Magnetic moments of Ba2ScMn3O8 (P4/mmm)

The starting structure is that of Ba2YMn3O8 (P4/mmm), with Y replaced by Sc.

VASP relaxed the atoms and the lattice in PBE+U, with PBE PAW potentials (O, Sc_sv, Mn_pv, Ba_sv_GW), a 520 eV cutoff, Gaussian smearing of 0.05 eV, U = 3.9 eV on Mn d and 6×6×2 k-points along the computed cell's own vectors. r2SCAN was run once at that geometry, with no U, from the same starting spins. The spins are collinear and spin–orbit coupling is left out, so no moment has an orbital part. An atom's moment is the part within a sphere round it, so the atoms' moments needn't add up to the cell's. In a test, such moments on V to Ni lay typically 0.2 to 0.4 μB from measured ordered moments. In a test, a search of spin orders like the one below ended with antiparallel spins for three in four known antiferromagnets, and with parallel ones for seven in eight ferromagnets.

Computing times, on virtual CPUs of a shared Intel Xeon server
Method | k-points | Work | Runs | Total CPU time
PBE+U (VASP) | 6×6×2 | 1 cell of 14 atoms, relaxed | 8 | 5.2 h
r2SCAN (VASP) | 6×6×2 | 1 cell of 14 atoms, fixed geometry | 1 | 30 min
A total includes any relaxation, mostly from another method's geometry, and further runs for band edges, spin states, other properties or references, whose cells and meshes can differ.

A machine-learned potential finds that the relaxed structure, once disturbed, distorts and gains about 17 meV per atom or more. In a metal, r2SCAN tends to overstate moments. The PBE+U formation energy is against the pure elements, each relaxed by the same method but with no U on Mn. It includes the fitted corrections of Wang et al. (2021) that the Materials Project uses: −0.687 eV for each O and −1.668 eV for each Mn. In a test on known compounds, such values lay typically 0.05 eV per atom from measured enthalpies, and over 0.18 in one case of ten. It doesn't show whether the crystal is stable against other compounds.

Net spin moment of the 14-atom cell: PBE+U gives 12.00 μB, r2SCAN gives 12.00 μB
Formation energy: PBE+U gives −2.640 eV/atom
Volume: PBE+U gives 12.83 Å³ per atom

In PBE+U the state given has parallel spins, and no gap or one of under 0.1 eV. Its spins started with sizes of 5 μB on Mn. The crystal was first relaxed from a start with parallel spins, and two other patterns of signs were then tried at that geometry. The first state is the one given. The nearest other had antiparallel spins that cancel, and lay 23 meV per atom of Mn above it. An order that wasn't tried may lie lower. The relaxation kept the symmetry of the atoms and their starting spins. Any distortions of under 0.02 Å were then averaged out.

The crystal is tetragonal, P4/mmm (No. 123), with a = 3.913 Å, c = 11.733 Å. These and the sites are of the conventional cell, and the computed one has 14 atoms.

Element | Site | Position | Spin moment in PBE+U (μB) | Spin moment in r2SCAN (μB)
O | 2f | 0, 1/2, 0 | −0.05 | 0.02
O | 2h | 1/2, 1/2, 0.1743 | 0.00 | 0.07
O | 4i | 0, 1/2, 0.3886 | −0.05 | 0.01
Sc | 1b | 0, 0, 1/2 | 0.03 | 0.03
Mn | 1c | 1/2, 1/2, 0 | 3.57 | 3.35
Mn | 2h | 1/2, 1/2, 0.3483 | 4.12 | 3.95
Ba | 2g | 0, 0, 0.1654 | 0.00 | 0.00